Relaxed structures: MgCd2Cl6

Sheets with different numbers of (0001) layers were taken from layered MgCd2Cl6, stacked as in the bulk. Each sheet stands free in vacuum, and its atoms and in-plane lattice relaxed.

MgCd2Cl6 (P-31m), relaxed in r2SCAN+D3(BJ) (VASP):
{"group": "P-31m", "cell": {"a": 6.519, "c": 5.818}, "sites": [["Cd", "2c", "1/3", "2/3", 0], ["Cl", "6k", 0, 0.3182, 0.2433], ["Mg", "1a", 0, 0, 0]]}

MgCd2Cl6 (P-31m), relaxed in PBE+D3(BJ) (VASP):
{"group": "P-31m", "cell": {"a": 6.541, "c": 5.837}, "sites": [["Cd", "2c", "1/3", "2/3", 0], ["Cl", "6k", 0, 0.3178, 0.7559], ["Mg", "1a", 0, 0, 0]]}

A sheet of MgCd2Cl6 (P-31m), 1 layer, relaxed in r2SCAN+D3(BJ) (VASP):
9
Lattice="6.51 0 0 -3.255 5.6378 0 0 0 15.8469" pbc="T T F"
Cl 4.29 0.087 6.498
Cl 1.186 1.879 6.498
Cl 4.29 3.671 6.498
Cd 0 0 7.923
Mg 3.255 1.879 7.923
Cd 0 3.759 7.923
Cl 2.22 0.087 9.349
Cl 5.324 1.879 9.349
Cl 2.22 3.671 9.349

A sheet of MgCd2Cl6 (P-31m), 1 layer, relaxed in PBE+D3(BJ) (VASP):
9
Lattice="6.5313 0 0 -3.2656 5.6563 0 0 0 15.8469" pbc="T T F"
Cl 4.302 0.09 6.486
Cl 1.193 1.885 6.486
Cl 4.302 3.681 6.486
Cd 0 0 7.923
Mg 3.266 1.885 7.923
Cd 0 3.771 7.923
Cl 2.229 0.09 9.361
Cl 5.339 1.885 9.361
Cl 2.229 3.681 9.361

A sheet of MgCd2Cl6 (P-31m), 2 layers, relaxed in r2SCAN+D3(BJ) (VASP):
18
Lattice="6.5105 0 0 -3.2552 5.6383 0 0 0 21.7097" pbc="T T F"
Cl 4.29 0.088 6.482
Cl 1.187 1.879 6.482
Cl 4.29 3.671 6.482
Cd 0 0 7.906
Mg 3.255 1.879 7.907
Cd 0 3.759 7.906
Cl 2.219 0.085 9.327
Cl 5.327 1.879 9.327
Cl 2.219 3.674 9.327
Cl 4.291 0.085 12.383
Cl 1.183 1.879 12.383
Cl 4.291 3.674 12.383
Cd 0 0 13.804
Mg 3.255 1.879 13.803
Cd 0 3.759 13.804
Cl 2.221 0.088 15.228
Cl 5.324 1.879 15.228
Cl 2.221 3.671 15.228

A sheet of MgCd2Cl6 (P-31m), 2 layers, relaxed in PBE+D3(BJ) (VASP):
18
Lattice="6.5327 0 0 -3.2663 5.6574 0 0 0 21.7097" pbc="T T F"
Cl 4.303 0.091 6.47
Cl 1.193 1.886 6.47
Cl 4.303 3.681 6.47
Cd 0 0 7.906
Mg 3.266 1.886 7.906
Cd 0 3.772 7.906
Cl 2.228 0.088 9.336
Cl 5.342 1.886 9.336
Cl 2.228 3.683 9.336
Cl 4.304 0.088 12.374
Cl 1.191 1.886 12.374
Cl 4.304 3.683 12.374
Cd 0 0 13.804
Mg 3.266 1.886 13.804
Cd 0 3.772 13.804
Cl 2.23 0.091 15.24
Cl 5.339 1.886 15.24
Cl 2.23 3.681 15.24

A sheet of MgCd2Cl6 (P-31m), 3 layers, relaxed in r2SCAN+D3(BJ) (VASP):
27
Lattice="6.511 0 0 -3.2555 5.6387 0 0 0 27.5724" pbc="T T F"
Cl 4.29 0.088 6.479
Cl 1.187 1.88 6.479
Cl 4.29 3.671 6.479
Cd 0 0 7.903
Mg 3.256 1.88 7.904
Cd 0 3.759 7.903
Cl 2.219 0.085 9.324
Cl 5.328 1.88 9.324
Cl 2.219 3.674 9.324
Cl 4.291 0.086 12.366
Cl 1.184 1.88 12.366
Cl 4.291 3.674 12.366
Cd 0 0 13.786
Mg 3.256 1.88 13.786
Cd 0 3.759 13.786
Cl 2.22 0.086 15.206
Cl 5.327 1.88 15.206
Cl 2.22 3.674 15.206
Cl 4.292 0.085 18.249
Cl 1.183 1.88 18.249
Cl 4.292 3.674 18.249
Cd 0 0 19.669
Mg 3.256 1.88 19.669
Cd 0 3.759 19.669
Cl 2.221 0.088 21.093
Cl 5.324 1.88 21.093
Cl 2.221 3.671 21.093

A sheet of MgCd2Cl6 (P-31m), 3 layers, relaxed in PBE+D3(BJ) (VASP):
27
Lattice="6.5345 0 0 -3.2672 5.659 0 0 0 27.5724" pbc="T T F"
Cl 4.304 0.091 6.478
Cl 1.194 1.886 6.478
Cl 4.304 3.682 6.478
Cd 0 0 7.913
Mg 3.267 1.886 7.913
Cd 0 3.773 7.913
Cl 2.229 0.088 9.342
Cl 5.344 1.886 9.342
Cl 2.229 3.685 9.342
Cl 4.305 0.089 12.358
Cl 1.191 1.886 12.358
Cl 4.305 3.684 12.358
Cd 0 0 13.786
Mg 3.267 1.886 13.786
Cd 0 3.773 13.786
Cl 2.229 0.089 15.214
Cl 5.343 1.886 15.214
Cl 2.229 3.684 15.214
Cl 4.305 0.088 18.23
Cl 1.191 1.886 18.23
Cl 4.305 3.685 18.23
Cd 0 0 19.659
Mg 3.267 1.886 19.659
Cd 0 3.773 19.659
Cl 2.231 0.091 21.094
Cl 5.341 1.886 21.094
Cl 2.231 3.682 21.094
